Trigonal InGaAlSb3 from first principles

This crystal was derived from InGaAlP3 (P3m1; itself made from AlP by substitution) by replacing P by Sb.

How was it computed?
We optimised the atoms and lattice with plane-wave PBEsol in our DFT code, keeping the symmetry. We then ran the hybrid HSEsol (our DFT code) on the result. For comparison we relaxed it with the machine-learned potential MACE-MPA-0 and LAK (VASP).

Computing times, on virtual CPUs of a shared Intel Xeon (Granite Rapids) server
Method | k-points | One run
PBEsol (our DFT code) | 7×7×3 | 56 s on 1 CPU
LAK (VASP) | 7×7×3 | not given
HSEsol (our DFT code) | 4×4×2 | 3 min on 1 CPU
MACE-MPA-0 | n/a | under 1 s on 1 CPU
One run is the wall time to compute the 6-atom cell from scratch, at fixed geometry with those k-points, plus any analysis of its bands, orbitals and charges, which differs between methods.

What does the calculation predict?
Property | PBEsol | HSEsol | MACE-MPA-0 | LAK
Band gap (eV) | 0.00 | 0.51 | n/a | 0.17
Formation energy (eV/atom) | −0.087 | n/a | −0.136 | −0.270
Volume per atom (Å³) | 30.74 | n/a | 31.82 | 32.94
Bulk modulus (GPa) | 49 | n/a | 46 | n/a
Highest TO phonon at Γ (cm⁻¹) | 312 | n/a | 285 | n/a

It has no band gap in PBEsol.

What is known of its stability?
At 0 K, PBEsol finds no imaginary vibration at the zone centre.

Where are the atoms?
Trigonal, P3m1 (No. 156), with a = 4.427 Å, c = 10.868 Å
Al 1b (1/3, 2/3, 0.6729)
Sb 1c (2/3, 1/3, 0.0721), 1b (1/3, 2/3, 0.4284), 1a (0, 0, 0.7506)
Ga 1a (0, 0, 0.9952)
In 1c (2/3, 1/3, 0.3307)

Al has 4 Sb at 2.66 to 2.69 Å; In has 4 Sb at 2.77 to 2.81 Å; Ga has 4 Sb at 2.66 to 2.69 Å.